Relaxed structures: MgZn3S3Te

One point defect at a time was put into MgZn3S3Te: Mg vacancy; Te vacancy. The perfect cell has 32 atoms. Its lattice was held, and the atoms relaxed.

A neutral Mg vacancy in MgZn3S3Te (P3m1), 32-atom cell, spin-polarized, relaxed in PBEsol:
{"group": "P3m1", "cell": {"a": 7.939, "c": 12.967}, "sites": [["Mg", "3d", 0.5044, 0.0088, 0.9851], ["S", "1a", 0, 0, 0.1744], ["S", "1a", 0, 0, 0.7012], ["S", "1b", "1/3", "2/3", 0.9341], ["S", "3d", 0.0006, 0.5003, 0.18], ["S", "3d", 0.3166, 0.1583, 0.9369], ["S", "3d", 0.5003, 0.0005, 0.7028], ["Te", "1c", "2/3", "1/3", 0.4343], ["Te", "3d", 0.1672, 0.3343, 0.4332], ["Zn", "1a", 0, 0, 0.5286], ["Zn", "1b", "1/3", "2/3", 0.7579], ["Zn", "1c", "2/3", "1/3", 0.2223], ["Zn", "3d", 0.001, 0.5005, 0.5296], ["Zn", "3d", 0.1615, 0.3231, 0.2194], ["Zn", "3d", 0.3309, 0.1655, 0.7645]]}

A neutral Te vacancy in MgZn3S3Te (P3m1), 32-atom cell, relaxed in PBEsol:
{"group": "P3m1", "cell": {"a": 7.939, "c": 12.967}, "sites": [["Mg", "1b", "1/3", "2/3", 0.9935], ["Mg", "3d", 0.3382, 0.1691, 0.992], ["S", "1b", "1/3", "2/3", 0.1841], ["S", "1b", "1/3", "2/3", 0.6996], ["S", "1c", "2/3", "1/3", 0.9231], ["S", "3d", 0.1663, 0.3325, 0.9335], ["S", "3d", 0.3264, 0.1632, 0.695], ["S", "3d", 0.3352, 0.1676, 0.1854], ["Te", "3d", 0.5064, 0.0127, 0.4472], ["Zn", "1a", 0, 0, 0.2012], ["Zn", "1b", "1/3", "2/3", 0.5181], ["Zn", "1c", "2/3", "1/3", 0.7387], ["Zn", "3d", 0.0093, 0.5046, 0.2469], ["Zn", "3d", 0.1665, 0.333, 0.7528], ["Zn", "3d", 0.246, 0.123, 0.5154]]}
